Pb3Si11 (I-4m2)

Pb3Si11 was derived from Sn3Si11 (I-4m2; itself made from Si by substitution) by replacing Sn by Pb.

The geometry is from r2SCAN (500 eV cutoff) under symmetry constraints. Values from PBEsol follow a separate relaxation.

Computing times, on virtual CPUs of a shared AMD EPYC server
Method | k-points | One run
r2SCAN | 8×8×8 | 3.1 min on 1 CPU
PBEsol | 8×8×8 | 2 min on 1 CPU
HSE06 | 8×8×8 | 80 s on 16 CPUs
One run is the wall time to compute the 14-atom cell from scratch, at fixed geometry with those k-points, plus any analysis of its bands, orbitals and charges, which differs between methods.

For the thermal conductivity, force constants were fitted to randomly displaced supercells, with k-meshes of their own, for the phonons' Boltzmann equation with three-phonon, four-phonon and isotope scattering. The crystal is perfect, ordered and at its 0 K volume, and conduction and scattering by electrons are left out. With r2SCAN or PBEsol, half of about 90 measured crystals came within a fifth and nine in ten within a factor of 2, not counting the softest and most anharmonic, for which no value is given. Where a gap was too narrow for Born charges, long-range dipole forces are left out, which in tests changed a value by up to about 10%. A random alloy can conduct several times less than an ordered one, and tens of times less if its masses differ widely. A learned potential lacks long-range dipole forces, and is typically 10 to 25% from DFT.

The crystal is tetragonal (I-4m2). Its primitive cell in POSCAR format:
Pb3Si11
1.0
0 -4.0384 0
-4.0384 0 0
2.0192 -2.0192 -20.3527
Si Pb
11 3
Direct
0.7912 0.2088 0.4175
0.6777 0.8223 0.6445
0.2088 0.7912 0.5825
0.0957 0.4043 0.8086
0.532 0.968 0.936
0.0642 0.9358 0.8717
0.968 0.532 0.064
0.5 0.5 0
0.4043 0.0957 0.1914
0.9358 0.0642 0.1283
0.8223 0.6777 0.3555
0.25 0.25 0.5
0.6366 0.3634 0.7269
0.3634 0.6366 0.2731

At 0 K, r2SCAN finds no imaginary vibration at the zone centre. In r2SCAN it is unstable against its elements.

Formation energy (eV/atom): r2SCAN gives 0.250, PBEsol gives 0.263
Volume per atom (Å³): r2SCAN gives 23.71, PBEsol gives 23.48
Mean lattice thermal conductivity at 300 K (W/(m K)): r2SCAN gives 22.8, PBEsol gives 15.1
Bulk modulus (GPa): PBEsol gives 71

It has no band gap in r2SCAN, and the states at the Fermi level are mainly Si p and Pb p. It has none in HSE06 either.